Computed properties of Nb4CS3 (P3m1)

This crystal was modelled from Nb4CN3 (P-6m2; itself made from NbN by substitution) by rearranging the C and N atoms into a pattern of space group P3m1, then replacing N by S.

We optimised the atoms and lattice with plane-wave r2SCAN in our DFT code, keeping the symmetry. For comparison we relaxed it with LDA (Quantum ESPRESSO) and the machine-learned potential PET-MAD-S 1.6.

Computing times, on virtual CPUs of a shared Intel Xeon (Granite Rapids) server
Method | k-points | One run
r2SCAN (our DFT code) | 12×12×2 | 2.9 min on 2 CPUs
r2SCAN (VASP) | 12×12×2 | not given
LDA (Quantum ESPRESSO) | 12×12×2 | not given
PET-MAD-S 1.6 | n/a | under 1 s on 1 CPU
One run is the wall time to compute the 16-atom cell from scratch, at fixed geometry with those k-points, plus any analysis of its bands, orbitals and charges, which differs between methods.

An atom moved by 0.8 Å as the cell relaxed, so its bonds may not be those that it was built with. The density of states is a broadened average over interpolated bands, and can be 20% or more from the value at the Fermi level itself. The formation energy's elemental references include diamond-cubic C and the S8 molecule.

The crystal is trigonal (P3m1). Its primitive cell in POSCAR format:
Nb4CS3
1.0
3.2446 0 0
-1.6223 2.8099 0
0 0 25.9625
C S Nb
2 6 8
Direct
0.6667 0.3333 0.9881
0 0 0.8843
0.6667 0.3333 0.5042
0 0 0.3719
0 0 0.1086
0 0 0.6357
0.3333 0.6667 0.2395
0.3333 0.6667 0.7696
0.6667 0.3333 0.301
0.6667 0.3333 0.8391
0.3333 0.6667 0.4423
0.3333 0.6667 0.9292
0.3333 0.6667 0.0354
0.3333 0.6667 0.5667
0.6667 0.3333 0.1762
0.6667 0.3333 0.7082

Property | r2SCAN | LDA | PET-MAD-S 1.6
Formation energy (eV/atom) | −0.845 | −0.925 | −0.874
Volume per atom (Å³) | 14.79 | 14.05 | 14.80
Bulk modulus (GPa) | n/a | n/a | 180
Density of states within 0.4 eV of E_F (states/eV per atom) | 0.61 | 0.63 | n/a

It has no band gap in r2SCAN, and the states at the Fermi level are mainly Nb d.

At 0 K, PET-MAD-S 1.6 finds it unstable, with imaginary vibration in a supercell of 64 atoms (down to 88i cm⁻¹).